Relaxed structures: MgZnO2

A uniaxial stress strained MgZnO2 along [11-20]. Positive strain is tensile. Indices refer to the conventional cell of the ordered crystal (R-3m). On the cubic axes of the simpler crystal in which Mg and Zn aren't told apart, [11-20] is of the type <110>. The atoms and the rest of the lattice relaxed, so that the only stress is the imposed one.

MgZnO2 (R-3m), -1% uniaxial strain along [11-20], relaxed in PBEsol (VASP):
{"group": "C2/m", "cell": {"a": 5.216, "b": 2.972, "c": 9.952, "beta": 99.87}, "sites": [["Mg", "4i", 0.1254, 0.5, 0.8762], ["O", "2a", 0, 0, 0], ["O", "2d", 0, 0.5, 0.5], ["O", "4i", 0.2474, 0.5, 0.2446], ["Zn", "4i", 0.1246, 0, 0.373]]}

MgZnO2 (R-3m), -0.5% uniaxial strain along [11-20], relaxed in PBEsol (VASP):
{"group": "C2/m", "cell": {"a": 5.208, "b": 2.987, "c": 9.943, "beta": 99.96}, "sites": [["Mg", "4i", 0.1254, 0.5, 0.8761], ["O", "2a", 0, 0, 0], ["O", "2d", 0, 0.5, 0.5], ["O", "4i", 0.2478, 0.5, 0.2447], ["Zn", "4i", 0.1244, 0, 0.3731]]}

MgZnO2 (R-3m), +0.5% uniaxial strain along [11-20], relaxed in PBEsol (VASP):
{"group": "C2/m", "cell": {"a": 5.192, "b": 3.017, "c": 9.927, "beta": 100.14}, "sites": [["Mg", "4i", 0.1253, 0.5, 0.876], ["O", "2a", 0, 0, 0], ["O", "2d", 0, 0.5, 0.5], ["O", "4i", 0.2487, 0.5, 0.2449], ["Zn", "4i", 0.1242, 0, 0.3732]]}

MgZnO2 (R-3m), +1% uniaxial strain along [11-20], relaxed in PBEsol (VASP):
{"group": "C2/m", "cell": {"a": 5.185, "b": 3.032, "c": 9.919, "beta": 100.24}, "sites": [["Mg", "4i", 0.1253, 0.5, 0.8759], ["O", "2a", 0, 0, 0], ["O", "2d", 0, 0.5, 0.5], ["O", "4i", 0.2492, 0.5, 0.245], ["Zn", "4i", 0.1241, 0, 0.3732]]}

MgZnO2 (R-3m), +1% uniaxial strain along [11-20], relaxed in PBEsol+D3 (SIESTA):
{"group": "C2/m", "cell": {"a": 5.163, "b": 3.018, "c": 9.859, "beta": 100.14}, "sites": [["Mg", "4i", 0.125, 0.5, 0.875], ["O", "2a", 0, 0, 0], ["O", "2d", 0, 0.5, 0.5], ["O", "4i", 0.2493, 0.5, 0.2469], ["Zn", "4i", 0.1245, 0, 0.3742]]}

MgZnO2 (R-3m), +1% uniaxial strain along [11-20], other dimensions held, relaxed in PBEsol (VASP):
{"group": "C2/m", "cell": {"a": 5.2, "b": 3.032, "c": 9.935, "beta": 100.05}, "sites": [["Mg", "4i", 0.1255, 0.5, 0.8759], ["O", "2a", 0, 0, 0], ["O", "2d", 0, 0.5, 0.5], ["O", "4i", 0.2485, 0.5, 0.2451], ["Zn", "4i", 0.124, 0, 0.3733]]}
